Relaxed structures: WMn2Al

Films of WMn2Al with (110) faces were cut to different thicknesses. Each has the bulk's composition, and bare surfaces. The in-plane lattice was held at the bulk's, and all atoms relaxed.

WMn2Al (Fm-3m), spin-polarized, relaxed in PBEsol (GPAW):
{"group": "Fm-3m", "cell": {"a": 5.845}, "sites": [["Al", "4b", 0, 0, 0.5], ["Mn", "8c", 0.25, 0.25, 0.25], ["W", "4a", 0, 0, 0]]}

The (110) surface of WMn2Al (Fm-3m), 4.1 Å film, spin-polarized, relaxed in PBEsol (GPAW):
8
Lattice="4.1334 0 0 0 5.8454 0 0 0 15.0667" pbc="T T F"
Al 2.067 0 6.211
W 2.067 2.923 6.534
Mn 0 1.469 6.632
Mn 0 4.377 6.632
Mn 2.067 1.454 8.434
Mn 2.067 4.392 8.434
W 0 0 8.533
Al 0 2.923 8.856

The (110) surface of WMn2Al (Fm-3m), 6.2 Å film, spin-polarized, relaxed in PBEsol (GPAW):
12
Lattice="4.1334 0 0 0 5.8454 0 0 0 17.1334" pbc="T T F"
Al 2.067 0 6.309
Mn 0 1.484 6.552
W 2.067 2.923 6.567
Mn 0 4.361 6.552
W 0 0 8.567
Mn 2.067 1.455 8.567
Al 0 2.923 8.567
Mn 2.067 4.391 8.567
Mn 0 1.484 10.582
W 2.067 2.923 10.566
Mn 0 4.361 10.582
Al 2.067 0 10.825

The (110) surface of WMn2Al (Fm-3m), 8.3 Å film, spin-polarized, relaxed in PBEsol (GPAW):
16
Lattice="4.1334 0 0 0 5.8454 0 0 0 19.2" pbc="T T F"
Al 2.067 0 6.308
W 2.067 2.923 6.549
Mn 0 1.494 6.572
Mn 0 4.352 6.572
Mn 2.067 1.469 8.525
Mn 2.067 4.376 8.525
W 0 0 8.567
Al 0 2.923 8.625
Al 2.067 0 10.575
W 2.067 2.923 10.633
Mn 0 1.454 10.675
Mn 0 4.392 10.675
Mn 2.067 1.429 12.628
Mn 2.067 4.416 12.628
W 0 0 12.651
Al 0 2.923 12.892
